Relaxed structures: Li4Co7O16

In Li4Co7O16, every Li atom was replaced by Na or K. Each began in the structure of Li4Co7O16, and the atoms and the lattice relaxed within its symmetry.

Li4Co7O16 (P21), spin-polarized, relaxed in r2SCAN (our DFT code):
{"group": "P2_1", "cell": {"a": 7.96, "b": 8.038, "c": 8.024, "beta": 90.35}, "sites": [["Co", "2a", 0.1225, 0.8795, 0.6243], ["Co", "2a", 0.1262, 0.1284, 0.3813], ["Co", "2a", 0.1305, 0.3782, 0.1257], ["Co", "2a", 0.2438, 0.9987, 0.0084], ["Co", "2a", 0.3715, 0.131, 0.6326], ["Co", "2a", 0.3727, 0.6169, 0.1225], ["Co", "2a", 0.3728, 0.3732, 0.8836], ["Li", "2a", 0.0003, 0.7542, 0.2499], ["Li", "2a", 0.2543, 0.5001, 0.5027], ["Li", "2a", 0.3779, 0.8719, 0.3768], ["Li", "2a", 0.4946, 0.7459, 0.7416], ["O", "2a", 0.1015, 0.6586, 0.6145], ["O", "2a", 0.1033, 0.8912, 0.8605], ["O", "2a", 0.1098, 0.9053, 0.398], ["O", "2a", 0.1137, 0.3634, 0.359], ["O", "2a", 0.1352, 0.1153, 0.6159], ["O", "2a", 0.1366, 0.1398, 0.1473], ["O", "2a", 0.1496, 0.3597, 0.9059], ["O", "2a", 0.1525, 0.5994, 0.1367], ["O", "2a", 0.3452, 0.8969, 0.6291], ["O", "2a", 0.3509, 0.1312, 0.4023], ["O", "2a", 0.3666, 0.3541, 0.6533], ["O", "2a", 0.3668, 0.3844, 0.1184], ["O", "2a", 0.3843, 0.8519, 0.1192], ["O", "2a", 0.3857, 0.1337, 0.8715], ["O", "2a", 0.387, 0.592, 0.8985], ["O", "2a", 0.4043, 0.6199, 0.353]]}

Li4Co7O16 (P21), spin-polarized, relaxed in PBEsol (our DFT code):
{"group": "P2_1", "cell": {"a": 7.982, "b": 7.974, "c": 7.995, "beta": 90.48}, "sites": [["Co", "2a", 0.1207, 0.878, 0.6269], ["Co", "2a", 0.1253, 0.1262, 0.3784], ["Co", "2a", 0.1287, 0.3798, 0.1224], ["Co", "2a", 0.2474, 0.9992, 0.0044], ["Co", "2a", 0.3674, 0.3751, 0.8806], ["Co", "2a", 0.3718, 0.1277, 0.6289], ["Co", "2a", 0.3722, 0.6195, 0.1209], ["Li", "2a", 0.0019, 0.7535, 0.2518], ["Li", "2a", 0.2513, 0.5019, 0.5014], ["Li", "2a", 0.3775, 0.8748, 0.3799], ["Li", "2a", 0.495, 0.7472, 0.7436], ["O", "2a", 0.1, 0.6565, 0.6195], ["O", "2a", 0.1014, 0.8912, 0.8662], ["O", "2a", 0.1128, 0.3608, 0.358], ["O", "2a", 0.1161, 0.9017, 0.3988], ["O", "2a", 0.1355, 0.1143, 0.6142], ["O", "2a", 0.1384, 0.1367, 0.1471], ["O", "2a", 0.1485, 0.36, 0.9025], ["O", "2a", 0.1532, 0.6008, 0.1399], ["O", "2a", 0.3465, 0.8975, 0.6323], ["O", "2a", 0.3537, 0.1334, 0.4026], ["O", "2a", 0.3645, 0.3853, 0.1153], ["O", "2a", 0.368, 0.3547, 0.6537], ["O", "2a", 0.3846, 0.1328, 0.8698], ["O", "2a", 0.3856, 0.8521, 0.1147], ["O", "2a", 0.387, 0.5954, 0.8983], ["O", "2a", 0.4036, 0.6188, 0.3523]]}

Li4Co7O16 (P21), spin-polarized, relaxed in vdW-DF2 (VASP):
{"group": "P2_1", "cell": {"a": 8.188, "b": 8.212, "c": 8.231, "beta": 90.42}, "sites": [["Co", "2a", 0.1247, 0.8746, 0.6237], ["Co", "2a", 0.1254, 0.1241, 0.377], ["Co", "2a", 0.126, 0.379, 0.1228], ["Co", "2a", 0.2481, 0.0006, 0.0033], ["Co", "2a", 0.3696, 0.3773, 0.8777], ["Co", "2a", 0.3697, 0.6219, 0.1222], ["Co", "2a", 0.3746, 0.129, 0.6274], ["Li", "2a", 0.0018, 0.2516, 0.7455], ["Li", "2a", 0.2508, 0.4989, 0.4993], ["Li", "2a", 0.3772, 0.8743, 0.3798], ["Li", "2a", 0.4982, 0.7501, 0.7435], ["O", "2a", 0.1029, 0.6521, 0.6153], ["O", "2a", 0.1063, 0.8885, 0.8645], ["O", "2a", 0.1116, 0.3616, 0.3573], ["O", "2a", 0.1152, 0.8985, 0.3957], ["O", "2a", 0.1365, 0.1375, 0.1444], ["O", "2a", 0.1376, 0.1124, 0.6135], ["O", "2a", 0.1468, 0.36, 0.9007], ["O", "2a", 0.1488, 0.603, 0.1378], ["O", "2a", 0.3512, 0.8945, 0.6278], ["O", "2a", 0.3541, 0.1307, 0.3984], ["O", "2a", 0.3636, 0.3868, 0.1146], ["O", "2a", 0.3674, 0.3567, 0.6488], ["O", "2a", 0.3843, 0.8564, 0.1209], ["O", "2a", 0.3866, 0.1349, 0.8687], ["O", "2a", 0.3871, 0.5986, 0.8964], ["O", "2a", 0.4002, 0.6212, 0.3544]]}

Li4Co7O16 (P21), spin-polarized, relaxed in r2SCAN+rVV10 (our DFT code):
{"group": "P2_1", "cell": {"a": 7.927, "b": 8.007, "c": 7.993, "beta": 90.37}, "sites": [["Co", "2a", 0.1234, 0.8785, 0.6241], ["Co", "2a", 0.1258, 0.1277, 0.3805], ["Co", "2a", 0.1295, 0.3783, 0.1251], ["Co", "2a", 0.2442, 0.999, 0.0082], ["Co", "2a", 0.372, 0.6176, 0.1225], ["Co", "2a", 0.3722, 0.131, 0.6317], ["Co", "2a", 0.3723, 0.374, 0.8826], ["Li", "2a", 0.0003, 0.7536, 0.2501], ["Li", "2a", 0.254, 0.5001, 0.5022], ["Li", "2a", 0.3777, 0.8722, 0.3771], ["Li", "2a", 0.4948, 0.746, 0.7418], ["O", "2a", 0.1025, 0.657, 0.615], ["O", "2a", 0.1045, 0.89, 0.8607], ["O", "2a", 0.1104, 0.9039, 0.3972], ["O", "2a", 0.1134, 0.3633, 0.3591], ["O", "2a", 0.1349, 0.1398, 0.1464], ["O", "2a", 0.1353, 0.1149, 0.6158], ["O", "2a", 0.1484, 0.3605, 0.9046], ["O", "2a", 0.151, 0.6003, 0.1358], ["O", "2a", 0.3468, 0.8964, 0.6288], ["O", "2a", 0.3513, 0.1308, 0.4009], ["O", "2a", 0.3665, 0.3845, 0.1181], ["O", "2a", 0.3667, 0.3548, 0.6519], ["O", "2a", 0.3845, 0.8528, 0.1201], ["O", "2a", 0.3859, 0.134, 0.8711], ["O", "2a", 0.3862, 0.5936, 0.8977], ["O", "2a", 0.4029, 0.6203, 0.3537]]}

Li4Co7O16 (P21), spin-polarized, relaxed in HSE06 (our DFT code):
{"group": "P2_1", "cell": {"a": 7.945, "b": 8.033, "c": 8.049, "beta": 90.17}, "sites": [["Co", "2a", 0.122, 0.8843, 0.6235], ["Co", "2a", 0.132, 0.1297, 0.3838], ["Co", "2a", 0.1337, 0.3782, 0.128], ["Co", "2a", 0.2369, 0.997, 0.0073], ["Co", "2a", 0.3708, 0.1322, 0.6358], ["Co", "2a", 0.3742, 0.3727, 0.887], ["Co", "2a", 0.3746, 0.6159, 0.122], ["Li", "2a", 0.0002, 0.7573, 0.2473], ["Li", "2a", 0.2649, 0.4927, 0.4984], ["Li", "2a", 0.3796, 0.8714, 0.3752], ["Li", "2a", 0.4921, 0.7457, 0.7434], ["O", "2a", 0.1026, 0.8881, 0.8576], ["O", "2a", 0.1045, 0.6573, 0.6114], ["O", "2a", 0.1135, 0.9072, 0.3997], ["O", "2a", 0.1146, 0.3627, 0.3612], ["O", "2a", 0.1329, 0.1164, 0.6159], ["O", "2a", 0.1399, 0.1395, 0.1509], ["O", "2a", 0.1508, 0.3616, 0.9104], ["O", "2a", 0.1548, 0.5979, 0.1387], ["O", "2a", 0.3424, 0.8987, 0.6299], ["O", "2a", 0.3518, 0.1329, 0.4059], ["O", "2a", 0.3672, 0.3534, 0.6569], ["O", "2a", 0.3677, 0.385, 0.1193], ["O", "2a", 0.3842, 0.5906, 0.9001], ["O", "2a", 0.3854, 0.1342, 0.8726], ["O", "2a", 0.3863, 0.8513, 0.1166], ["O", "2a", 0.4066, 0.6208, 0.3516]]}

Li4Co7O16 (P21), spin-polarized, relaxed in CAM-B3LYP (our DFT code):
{"group": "P2_1", "cell": {"a": 7.937, "b": 8.016, "c": 8.067, "beta": 90.12}, "sites": [["Co", "2a", 0.124, 0.8839, 0.6225], ["Co", "2a", 0.1325, 0.3751, 0.1295], ["Co", "2a", 0.1338, 0.129, 0.3833], ["Co", "2a", 0.236, 0.9948, 0.0059], ["Co", "2a", 0.3729, 0.1329, 0.6348], ["Co", "2a", 0.375, 0.3722, 0.8861], ["Co", "2a", 0.3752, 0.617, 0.1243], ["Li", "2a", 0.0009, 0.2602, 0.745], ["Li", "2a", 0.266, 0.4903, 0.4975], ["Li", "2a", 0.3794, 0.8703, 0.374], ["Li", "2a", 0.4957, 0.7522, 0.7408], ["O", "2a", 0.1052, 0.8845, 0.857], ["O", "2a", 0.1066, 0.6544, 0.6109], ["O", "2a", 0.1136, 0.3621, 0.3616], ["O", "2a", 0.1156, 0.906, 0.3994], ["O", "2a", 0.1334, 0.1157, 0.6148], ["O", "2a", 0.1393, 0.1375, 0.1497], ["O", "2a", 0.1483, 0.3643, 0.9081], ["O", "2a", 0.1534, 0.6001, 0.1392], ["O", "2a", 0.3431, 0.8982, 0.6288], ["O", "2a", 0.3525, 0.1341, 0.405], ["O", "2a", 0.3672, 0.3849, 0.1184], ["O", "2a", 0.3679, 0.3527, 0.6554], ["O", "2a", 0.3814, 0.5931, 0.898], ["O", "2a", 0.3855, 0.1344, 0.8723], ["O", "2a", 0.3871, 0.8541, 0.1193], ["O", "2a", 0.4052, 0.621, 0.3536]]}

Na4Co7O16 (P21), spin-polarized, relaxed in PBEsol (our DFT code):
{"group": "P2_1", "cell": {"a": 8.316, "b": 8.324, "c": 8.381, "beta": 91.02}, "sites": [["Co", "2a", 0.103, 0.8974, 0.6398], ["Co", "2a", 0.1231, 0.1391, 0.3914], ["Co", "2a", 0.1432, 0.3734, 0.1306], ["Co", "2a", 0.24, 0.9942, 0.0088], ["Co", "2a", 0.3524, 0.1274, 0.6497], ["Co", "2a", 0.3802, 0.3557, 0.9008], ["Co", "2a", 0.3848, 0.6049, 0.119], ["Na", "2a", 0.0234, 0.7761, 0.2248], ["Na", "2a", 0.2537, 0.5081, 0.5153], ["Na", "2a", 0.3679, 0.8773, 0.3738], ["Na", "2a", 0.4779, 0.7296, 0.7307], ["O", "2a", 0.0846, 0.9039, 0.872], ["O", "2a", 0.0913, 0.6848, 0.6265], ["O", "2a", 0.0949, 0.9289, 0.4219], ["O", "2a", 0.1189, 0.3634, 0.3498], ["O", "2a", 0.1245, 0.1268, 0.6207], ["O", "2a", 0.156, 0.1307, 0.1624], ["O", "2a", 0.1691, 0.3506, 0.9259], ["O", "2a", 0.1762, 0.585, 0.142], ["O", "2a", 0.3179, 0.9141, 0.6441], ["O", "2a", 0.3383, 0.1477, 0.4337], ["O", "2a", 0.3671, 0.3419, 0.6876], ["O", "2a", 0.3708, 0.3794, 0.1228], ["O", "2a", 0.3779, 0.1231, 0.8835], ["O", "2a", 0.3819, 0.8351, 0.094], ["O", "2a", 0.3942, 0.5681, 0.9108], ["O", "2a", 0.4305, 0.6082, 0.3354]]}

Na4Co7O16 (P21), spin-polarized, relaxed in HSE06 (our DFT code):
{"group": "P2_1", "cell": {"a": 8.293, "b": 8.353, "c": 8.39, "beta": 91.05}, "sites": [["Co", "2a", 0.1054, 0.9009, 0.6349], ["Co", "2a", 0.1294, 0.1394, 0.3955], ["Co", "2a", 0.1484, 0.3749, 0.133], ["Co", "2a", 0.2325, 0.9955, 0.0093], ["Co", "2a", 0.354, 0.1328, 0.6555], ["Co", "2a", 0.3812, 0.3571, 0.9045], ["Co", "2a", 0.3858, 0.6026, 0.1183], ["Na", "2a", 0.0216, 0.7744, 0.224], ["Na", "2a", 0.2641, 0.5063, 0.5106], ["Na", "2a", 0.3731, 0.8756, 0.3723], ["Na", "2a", 0.477, 0.7277, 0.7308], ["O", "2a", 0.086, 0.9037, 0.8659], ["O", "2a", 0.0947, 0.6828, 0.6218], ["O", "2a", 0.098, 0.9291, 0.4206], ["O", "2a", 0.1193, 0.3634, 0.3534], ["O", "2a", 0.1217, 0.1259, 0.6205], ["O", "2a", 0.1577, 0.1306, 0.1631], ["O", "2a", 0.1689, 0.353, 0.9287], ["O", "2a", 0.1768, 0.5834, 0.1386], ["O", "2a", 0.3144, 0.9127, 0.644], ["O", "2a", 0.3374, 0.1423, 0.4351], ["O", "2a", 0.3609, 0.3425, 0.686], ["O", "2a", 0.3726, 0.3804, 0.1267], ["O", "2a", 0.3809, 0.1258, 0.8852], ["O", "2a", 0.3858, 0.8347, 0.0953], ["O", "2a", 0.3874, 0.5659, 0.9099], ["O", "2a", 0.4335, 0.6114, 0.3364]]}
